Relaxed structures: NbWMo2

In NbWMo2, every Nb atom was replaced by Ru or Ta. Each began in the structure of NbWMo2, and the atoms and the lattice relaxed within its symmetry.

RuWMo2 (Fm-3m), relaxed in LDA (GPAW):
{"group": "Fm-3m", "cell": {"a": 6.174}, "sites": [["Mo", "8c", 0.25, 0.25, 0.25], ["Ru", "4b", 0, 0, 0.5], ["W", "4a", 0, 0, 0]]}

TaWMo2 (Fm-3m), relaxed in LDA (GPAW):
{"group": "Fm-3m", "cell": {"a": 6.287}, "sites": [["Mo", "8c", 0.25, 0.25, 0.25], ["Ta", "4b", 0, 0, 0.5], ["W", "4a", 0, 0, 0]]}

RuWMo2 (Fm-3m), held on the lattice of NbWMo2, relaxed in PBEsol (our DFT code):
{"group": "Fm-3m", "cell": {"a": 6.332}, "sites": [["Mo", "8c", 0.25, 0.25, 0.25], ["Ru", "4b", 0, 0, 0.5], ["W", "4a", 0, 0, 0]]}

RuWMo2 (Fm-3m), held on the lattice of NbWMo2, relaxed in LDA (GPAW):
{"group": "Fm-3m", "cell": {"a": 6.285}, "sites": [["Mo", "8c", 0.25, 0.25, 0.25], ["Ru", "4b", 0, 0, 0.5], ["W", "4a", 0, 0, 0]]}

RuWMo2 (Fm-3m), held on the lattice of NbWMo2, relaxed in r2SCAN (our DFT code):
{"group": "Fm-3m", "cell": {"a": 6.372}, "sites": [["Mo", "8c", 0.25, 0.25, 0.25], ["Ru", "4b", 0, 0, 0.5], ["W", "4a", 0, 0, 0]]}
